Orthorhombic Ba2PtPdGe4 from first principles

Ba2PtPdGe4 was derived from Ba2PtPdSn4 (Amm2) by replacing Sn by Ge.

How was it computed?
r2SCAN: meta-GGA DFT (VASP), gave the structure
PBEsol: plane-wave DFT (VASP), relaxed for itself
MACE-MPA-0: machine-learned potential, relaxed for itself

Computing times, on virtual CPUs of a shared Intel Xeon server
Method | k-points | One run
r2SCAN (VASP) | 5×9×9 | 3.9 min on 12 CPUs
PBEsol (VASP) | 5×9×9 | 1.8 min on 6 CPUs
MS-B86bl (VASP) | 5×9×9 | 4.3 min on 6 CPUs
MACE-MPA-0 | n/a | under 1 s on 1 CPU
One run is the wall time to compute the 8-atom cell from scratch, at fixed geometry with those k-points, plus any analysis of its bands, orbitals and charges, which differs between methods.

The density of states is a broadened average over interpolated bands, and can be 20% or more from the value at the Fermi level itself.

What does the calculation predict?
Property | Method and value
Formation energy (eV/atom) | r2SCAN gives −0.707, PBEsol gives −0.706, MACE-MPA-0 gives −0.635
Volume per atom (Å³) | r2SCAN gives 23.48, PBEsol gives 22.69, MACE-MPA-0 gives 24.16
Density of states at E_F (states/eV per atom) | r2SCAN gives 0.34, PBEsol gives 0.36

It has no band gap in r2SCAN.

What is known of its stability?
At 0 K, MACE-MPA-0 finds almost no stiffness against one strain.

Where are the atoms?
The crystal is orthorhombic (Amm2). Its primitive cell in extended XYZ format, in Å:
8
Lattice="7.0917 0 0 0 2.1149 6.2625 0 -2.1149 6.2625" pbc="T T T"
Pd 0 0 3.419
Ge 1.361 0 9.103
Ge 5.731 0 9.103
Ge 2.176 0 4.852
Ge 4.916 0 4.852
Ba 0 0 12.498
Ba 3.546 0 1.485
Pt 3.546 0 10.572